Crystal record: AgIr2Sn2 (P-3m1)

AgIr2Sn2 was built from MgIr2Sn2 (P-3m1) by replacing Mg by Ag.

How was it computed?
Our DFT code relaxed the cell in r2SCAN, with our DFT code's soft PAW datasets, plane waves to 500 eV, Gaussian smearing of 0.1 eV. A copy was also relaxed with the hybrid HSE06 (our DFT code).

Computing times, on virtual CPUs of a shared AMD EPYC server
Method | k-points | One run
r2SCAN (our DFT code) | 10×10×7 | 44 s on 1 CPU
r2SCAN+SOC (our DFT code) | 10×10×7 | 59 s on 2 CPUs
HSE06 (our DFT code) | 8×8×6 | 51 s on 4 CPUs
One run is the wall time to compute the 5-atom cell from scratch, at fixed geometry with those k-points, plus any analysis of its bands, orbitals and charges, which differs between methods.

The plasma energy is the unscreened one, from the bands' slopes on the Fermi surface, which was sampled on a fine grid of its own, and not on the k-mesh. It is not the plasmon's energy, which is shifted by transitions between bands. Among metals that have been measured, Drude fits to optical data mostly come within 10% of such values for simple and noble metals. They are up to about 40% lower for transition metals and their compounds, and lower still for strongly correlated ones. The mean over directions is a root mean square, and can be far from the value in any one direction: here the values in the basal plane and along c differ by a factor of up to 1.5. Spin-orbit coupling can matter with Ir: in tests on metals with 5d elements, it lowered the plasma energy by 5% typically and 17% at most. The resistivity is only the part that phonons cause in a perfect, ordered crystal, by the Boltzmann equation with harmonic phonons and no thermal expansion. In tests, half of 74 compounds measured 1.1 to 2 times r2SCAN's value, or 1.2 to 2.1 times PBEsol's, in part from their defects. A quarter measured more, carbides often several times as much, and a few about a third less than was computed. Spin-orbit coupling is left out, and can matter with Ir: in tests with Ta, W, Re, Ir and Pt, leaving it out put the resistivity 4 to 36% low. The mean over directions is the inverse of the mean conductivity, and is near a polycrystal's value. HSE06 tends to make a metal's bands too wide and its moments too large, so a GGA is often nearer to measurement.

Where are the atoms?
The crystal is trigonal, P-3m1 (No. 164), with a = 4.473 Å, c = 5.479 Å. Its sites are Ag 1a (0, 0, 0); Sn 2d (2/3, 1/3, 0.328); Ir 2d (1/3, 2/3, 0.185).

What does the calculation predict?
Property | Method and value
Formation energy (eV/atom) | r2SCAN gives −0.045, HSE06 gives −0.097
Volume per atom (Å³) | r2SCAN gives 18.99, HSE06 gives 18.87
Resistivity from phonons at 300 K (mean over directions), in μΩ cm | r2SCAN gives 14.0
Drude plasma energy (mean over directions), in eV | r2SCAN gives 5.87

It has no band gap in r2SCAN. It has none in HSE06 either. Local-orbital vdW-DF2 in the program SIESTA disagrees on the volume per atom, giving 21.90 Å³.

What is known of its stability?
At 0 K, r2SCAN finds no imaginary vibration in a supercell of 160 atoms.